Relaxed structures: InAlPAs

One point defect at a time was put into InAlPAs: Al vacancy; P vacancy; F interstitial. The perfect cell has 32 atoms. Its lattice was held, and the atoms relaxed.

A neutral Al vacancy in InAlPAs (I212121), 32-atom cell, relaxed in r2SCAN:
31
Lattice="5.7874 -5.793 0 5.7874 5.793 0 5.7874 0 11.5256" pbc="T T T"
P 4.341 0.132 0.016
P 7.234 2.765 0.016
P 7.218 -3.06 0.065
P 10.144 0.164 0.065
In 8.681 -1.448 1.392
Al 5.787 1.448 1.39
In 2.894 -1.448 1.475
As 4.619 -3.029 2.753
As 12.743 0.132 2.753
As 7.079 -0.001 2.891
As 4.496 2.898 2.891
In 8.636 -4.371 4.31
Al 5.772 -1.499 4.333
Al 11.59 -1.397 4.333
In 8.726 1.474 4.31
P 4.332 -0.164 5.735
P 7.243 3.061 5.735
P 7.232 -2.751 5.761
P 10.13 -0.145 5.761
Al 8.681 -1.448 7.147
In 5.787 1.448 7.14
Al 8.681 4.345 7.149
In 11.575 1.448 7.18
As 9.968 -2.909 8.647
As 7.394 0.013 8.647
As 13.181 -0.004 8.671
As 9.969 2.901 8.671
In 11.586 -1.493 10.172
Al 14.49 1.442 10.202
Al 8.659 1.455 10.202
In 11.564 4.39 10.172

A neutral Al vacancy in InAlPAs (I212121), 32-atom cell, relaxed in PBEsol:
31
Lattice="5.7667 -5.7713 0 5.7667 5.7713 0 5.7667 0 11.5138" pbc="T T T"
P 4.317 0.115 0.026
P 7.216 2.77 0.026
P 7.12 -3.106 0.128
P 10.18 0.22 0.128
In 8.65 -1.443 1.336
Al 5.767 1.443 1.388
In 2.883 -1.443 1.519
As 4.68 -3.103 2.681
As 12.62 0.217 2.681
As 7.069 -0.012 2.88
As 4.464 2.898 2.88
In 8.584 -4.369 4.286
Al 5.743 -1.524 4.309
Al 11.557 -1.362 4.309
In 8.716 1.483 4.286
P 4.312 -0.168 5.703
P 7.222 3.054 5.703
P 7.201 -2.759 5.758
P 10.099 -0.127 5.758
Al 8.65 -1.443 7.134
In 5.767 1.443 7.102
Al 8.65 4.328 7.139
In 11.533 1.443 7.206
As 9.942 -2.904 8.633
As 7.358 0.018 8.633
As 13.143 -0.009 8.691
As 9.924 2.895 8.691
In 11.55 -1.504 10.18
Al 14.465 1.433 10.222
Al 8.602 1.453 10.222
In 11.516 4.39 10.18

A neutral P vacancy in InAlPAs (I212121), 32-atom cell, spin-polarized, relaxed in r2SCAN:
{"group": "C2", "cell": {"a": 11.575, "b": 11.586, "c": 12.897, "beta": 116.66}, "sites": [["Al", "4c", 0.0586, 0.0036, 0.375], ["Al", "4c", 0.0611, 0.7494, 0.8755], ["Al", "4c", 0.0686, 0.5028, 0.3817], ["Al", "4c", 0.0852, 0.2481, 0.8733], ["As", "4c", 0.107, 0.1347, 0.2469], ["As", "4c", 0.1122, 0.6143, 0.2411], ["As", "4c", 0.1163, 0.382, 0.7456], ["As", "4c", 0.1192, 0.8801, 0.7577], ["In", "4c", 0.1538, 0.4748, 0.0878], ["In", "4c", 0.1797, 0.0046, 0.1201], ["In", "4c", 0.1841, 0.7562, 0.6228], ["In", "4c", 0.1922, 0.2455, 0.6246], ["P", "2a", 0, 0.8613, 0], ["P", "2b", 0, 0.1144, 0.5], ["P", "2b", 0, 0.6154, 0.5], ["P", "4c", 0.244, 0.6367, 0.9968], ["P", "4c", 0.2454, 0.8902, 0.4952]]}

A neutral P vacancy in InAlPAs (I212121), 32-atom cell, spin-polarized, relaxed in PBEsol (doubtful):
{"group": "C2", "cell": {"a": 11.533, "b": 11.543, "c": 12.877, "beta": 116.6}, "sites": [["Al", "4c", 0.0585, 0.005, 0.3739], ["Al", "4c", 0.0598, 0.7474, 0.8757], ["Al", "4c", 0.0691, 0.502, 0.3824], ["Al", "4c", 0.0856, 0.2557, 0.8806], ["As", "4c", 0.1047, 0.1384, 0.2451], ["As", "4c", 0.1136, 0.6101, 0.2392], ["As", "4c", 0.1172, 0.3828, 0.746], ["As", "4c", 0.1182, 0.8786, 0.7575], ["In", "4c", 0.1563, 0.4706, 0.086], ["In", "4c", 0.1791, 0.006, 0.121], ["In", "4c", 0.1843, 0.7563, 0.6222], ["In", "4c", 0.1926, 0.2441, 0.6265], ["P", "2a", 0, 0.8619, 0], ["P", "2b", 0, 0.1148, 0.5], ["P", "2b", 0, 0.616, 0.5], ["P", "4c", 0.2439, 0.6357, 0.9968], ["P", "4c", 0.2447, 0.8893, 0.4931]]}

A neutral F interstitial in InAlPAs (I212121), 32-atom cell, relaxed in r2SCAN:
33
Lattice="5.7874 -5.793 0 5.7874 5.793 0 5.7874 0 11.5256" pbc="T T T"
P 7.089 2.595 0.082
In 8.799 -1.477 1.322
Al 5.821 -4.383 1.365
In 2.826 -1.569 1.351
Al 5.593 1.144 1.66
As 4.518 -2.948 2.834
F 4.622 0 2.881
As 7.384 0 2.881
As 12.914 0 2.881
As 4.518 2.948 2.929
Al 5.593 -1.144 4.103
In 8.614 -4.224 4.412
Al 11.609 -1.41 4.398
In 8.799 1.477 4.441
P 7.089 -2.595 5.681
P 10.187 -0.15 5.832
P 4.279 -0.078 5.806
P 7.246 3.038 5.779
Al 8.629 -1.453 7.099
In 5.766 1.457 7.199
In 11.619 1.523 7.159
Al 8.674 4.36 7.16
As 9.906 -2.896 8.644
As 7.382 -0.013 8.64
As 13.17 0.013 8.648
As 9.957 2.896 8.644
In 11.553 -1.457 10.09
Al 8.674 1.433 10.128
In 11.619 4.27 10.129
Al 14.417 1.453 10.19
P 13.033 -3.038 11.509
P 10.066 0.078 11.482
P 15.975 0.15 11.456

A neutral F interstitial in InAlPAs (I212121), 32-atom cell, relaxed in PBEsol:
33
Lattice="5.7667 -5.7713 0 5.7667 5.7713 0 5.7667 0 11.5138" pbc="T T T"
P 7.047 2.579 0.092
In 2.813 -1.574 1.344
In 8.774 -1.472 1.312
Al 5.805 -4.371 1.362
Al 5.583 1.142 1.648
As 4.501 -2.937 2.832
F 4.602 0 2.878
As 7.37 0 2.878
As 12.882 0 2.878
As 4.501 2.937 2.925
Al 5.583 -1.142 4.109
In 8.58 -4.197 4.413
Al 11.571 -1.401 4.395
In 8.774 1.472 4.445
P 7.047 -2.579 5.665
P 4.259 -0.066 5.796
P 10.156 -0.145 5.833
P 7.216 3.016 5.774
Al 8.594 -1.451 7.082
Al 8.642 4.345 7.147
In 5.742 1.45 7.195
In 11.581 1.522 7.154
As 9.866 -2.886 8.635
As 7.354 -0.016 8.631
As 13.12 0.016 8.64
As 9.922 2.886 8.635
In 11.508 -1.45 10.076
Al 8.642 1.427 10.123
In 11.581 4.249 10.117
Al 14.361 1.451 10.189
P 15.923 0.145 11.438
P 12.983 -3.016 11.496
P 10.026 0.066 11.474
